Relaxed structures: ZrTiN2O

Films of ZrTiN2O with (010) faces were cut to different thicknesses. Each has the bulk's composition, and bare surfaces. Indices refer to the conventional cell of the ordered crystal (Cc). The in-plane lattice was held at the bulk's, and all atoms relaxed.

The (010) surface of ZrTiN2O (Cc), 5.4 Å film, relaxed in PBE:
20
Lattice="7.601 -0.0001 0 -0.5451 5.7289 0 0 0 17.9086" pbc="T T F"
N 6.631 1.969 6.741
N 4.61 4.911 6.874
O 2.367 3.345 7.047
Ti 6.717 0.196 7.352
Zr 4.738 2.871 7.432
Ti 2.882 5.114 7.848
Zr 0.514 3.093 7.879
N 0.519 5.26 8.008
N 3.711 1.278 8.54
O 6.118 3.471 8.787
O 6.39 0.607 9.121
N 3.439 4.143 9.369
N 0.791 2.396 9.901
Zr 0.787 0.229 10.03
Ti 3.155 2.249 10.06
Zr 5.01 0.006 10.477
Ti 6.445 3.06 10.557
O 2.639 0.481 10.861
N 4.883 2.046 11.034
N 6.359 4.834 11.168

The (010) surface of ZrTiN2O (Cc), 8.1 Å film, relaxed in PBE:
30
Lattice="7.601 -0.0001 0 -0.5451 5.7289 0 0 0 20.6161" pbc="T T F"
N 6.532 1.918 6.809
N 4.635 4.906 6.912
O 2.342 3.435 6.979
Ti 6.662 0.205 7.542
Zr 4.733 2.864 7.553
Zr 0.469 3.137 7.713
Ti 2.921 5.209 7.749
N 0.394 5.286 7.944
N 3.645 1.284 8.638
O 6.129 3.403 8.888
N 3.418 4.281 9.307
O 6.423 0.514 9.452
N 0.96 2.284 9.531
Zr 0.896 0.18 9.997
Ti 2.897 2.629 10.029
Zr 4.696 0.18 10.619
Ti 6.697 2.629 10.587
N 4.761 2.284 11.086
O 2.623 0.514 11.164
N -0.382 4.281 11.309
O 2.328 3.403 11.728
N 7.445 1.284 11.978
N 4.195 5.286 12.672
Zr 4.27 3.137 12.903
Ti 6.722 5.209 12.867
Ti 2.861 0.205 13.074
Zr 0.932 2.864 13.063
O 6.142 3.435 13.637
N 0.834 4.906 13.704
N 2.732 1.918 13.808

The (010) surface of ZrTiN2O (Cc), 10.8 Å film, relaxed in PBE:
40
Lattice="7.601 -0.0001 0 -0.5451 5.7289 0 0 0 23.3237" pbc="T T F"
N 6.514 1.912 6.83
O 2.325 3.433 6.914
N 4.596 4.919 6.939
Ti 6.673 0.19 7.537
Zr 4.691 2.88 7.57
Zr 0.482 3.128 7.709
Ti 2.83 5.219 7.715
N 0.446 5.285 7.948
N 3.559 1.287 8.638
O 6.129 3.472 8.852
N 3.287 4.253 9.289
O 6.449 0.512 9.419
N 0.965 2.301 9.555
Zr 0.937 0.183 10.046
Ti 2.887 2.654 10.137
Zr 4.656 0.229 10.445
Ti 6.74 2.719 10.534
N 4.743 2.294 10.997
O 2.629 0.389 11.255
N 7.166 4.3 11.407
N 7.439 1.435 11.917
O 2.357 3.253 12.069
N 4.471 5.159 12.327
Ti 6.467 5.584 12.789
Zr 4.384 3.094 12.878
Ti 2.615 5.519 13.187
Zr 0.665 3.047 13.278
N 0.692 5.166 13.769
O 6.177 3.377 13.905
N 3.56 1.388 14.034
O 6.402 0.608 14.472
N 3.287 4.152 14.686
N 0.719 2.42 15.375
Zr 0.754 0.264 15.615
Ti 3.102 2.355 15.609
Zr 4.964 0.015 15.754
Ti 6.401 3.054 15.787
O 2.597 0.568 16.41
N 4.869 2.055 16.384
N 6.241 4.776 16.493
